Relaxed structures: Ge2Si3

In Ge2Si3, every Ge atom was replaced by C or Sn. Each began in the structure of Ge2Si3, and the atoms and the lattice relaxed within its symmetry.

C2Si3 (Imm2), relaxed in PBE:
{"group": "Imm2", "cell": {"a": 2.972, "b": 3.111, "c": 26.005}, "sites": [["C", "2a", 0, 0, 0.0942], ["C", "2a", 0, 0, 0.5088], ["C", "2a", 0, 0, 0.6795], ["C", "2b", 0, 0.5, 0.9747], ["Si", "2a", 0, 0, 0.2918], ["Si", "2a", 0, 0, 0.9315], ["Si", "2b", 0, 0.5, 0.136], ["Si", "2b", 0, 0.5, 0.3617], ["Si", "2b", 0, 0.5, 0.5511], ["Si", "2b", 0, 0.5, 0.7206]]}

Sn2Si3 (Imm2), relaxed in PBE:
{"group": "Imm2", "cell": {"a": 4.168, "b": 4.208, "c": 29.834}, "sites": [["Si", "2a", 0, 0, 0.3019], ["Si", "2a", 0, 0, 0.8869], ["Si", "2b", 0, 0.5, 0.1555], ["Si", "2b", 0, 0.5, 0.3443], ["Si", "2b", 0, 0.5, 0.5515], ["Si", "2b", 0, 0.5, 0.7595], ["Sn", "2a", 0, 0, 0.104], ["Sn", "2a", 0, 0, 0.5006], ["Sn", "2a", 0, 0, 0.7076], ["Sn", "2b", 0, 0.5, 0.9382]]}

Sn2Si3 (Imm2), held on the lattice of Ge2Si3, relaxed in PBE:
{"group": "Imm2", "cell": {"a": 3.942, "b": 3.944, "c": 27.845}, "sites": [["Si", "2a", 0, 0, 0.3022], ["Si", "2a", 0, 0, 0.8852], ["Si", "2b", 0, 0.5, 0.1562], ["Si", "2b", 0, 0.5, 0.344], ["Si", "2b", 0, 0.5, 0.5516], ["Si", "2b", 0, 0.5, 0.761], ["Sn", "2a", 0, 0, 0.1041], ["Sn", "2a", 0, 0, 0.5002], ["Sn", "2a", 0, 0, 0.7084], ["Sn", "2b", 0, 0.5, 0.9371]]}
